Crystal record: ScCuOSe (R-3m)

This crystal was built from ScCuOS (R-3m) by replacing S by Se.

How was it computed?
VASP relaxed the cell in r2SCAN, with PBE PAW potentials (O, Sc_sv, Cu, Se), a 520 eV cutoff, Gaussian smearing of 0.1 eV. That geometry also served for the hybrid HSE06 (VASP) and local-orbital LDA+U (SIESTA; U = 5.5 eV on Cu 3d). A copy was also relaxed with PBEsol (VASP).

Computing times, on virtual CPUs of a shared Intel Xeon server
Method | k-points | One run
r2SCAN (VASP) | 12×12×12 | not given
PBEsol (VASP) | 12×12×12 | not given
LDA+U (SIESTA) | 12×12×12 | 3.3 min on 4 CPUs
HSE06 (VASP) | 7×7×7 | not given
One run is the wall time to compute the 8-atom cell from scratch, at fixed geometry with those k-points, plus any analysis of its bands, orbitals and charges, which differs between methods.

Where are the atoms?
The crystal is trigonal (R-3m). Its primitive cell in POSCAR format:
ScCuOSe
1.0
1.8582 3.2184 0
-1.8582 3.2184 0
0 -2.1456 9.9641
O Se Sc Cu
2 2 2 2
Direct
0.3066 0.3066 0.9198
0.6934 0.6934 0.0802
0.1055 0.1055 0.3164
0.8945 0.8945 0.6836
0.376 0.376 0.1281
0.624 0.624 0.8719
0.1892 0.1892 0.5676
0.8108 0.8108 0.4324

Sc has 4 O at 2.08 to 2.20 and 3 Se at 2.85 Å.

What is known of its stability?
At 0 K, PBEsol in the program Quantum ESPRESSO finds no imaginary vibration at the zone centre.

What does the calculation predict?
Property | Method and value
Band gap (eV) | r2SCAN gives 0.96, HSE06 gives 1.75, PBEsol gives 0.61, LDA+U gives 0.70
Formation energy (eV/atom) | r2SCAN gives −2.013, PBEsol gives −1.859
Volume per atom (Å³) | r2SCAN gives 14.90, PBEsol gives 14.54
Harmonic-mean electron mass (m_e) | r2SCAN gives 1.258, PBEsol gives 1.239
Harmonic-mean hole mass (m_e) | r2SCAN gives 0.61, PBEsol gives 0.54

In r2SCAN the gap is indirect; the valence edge is mainly Se p and Cu d; the conduction edge is mainly Sc d.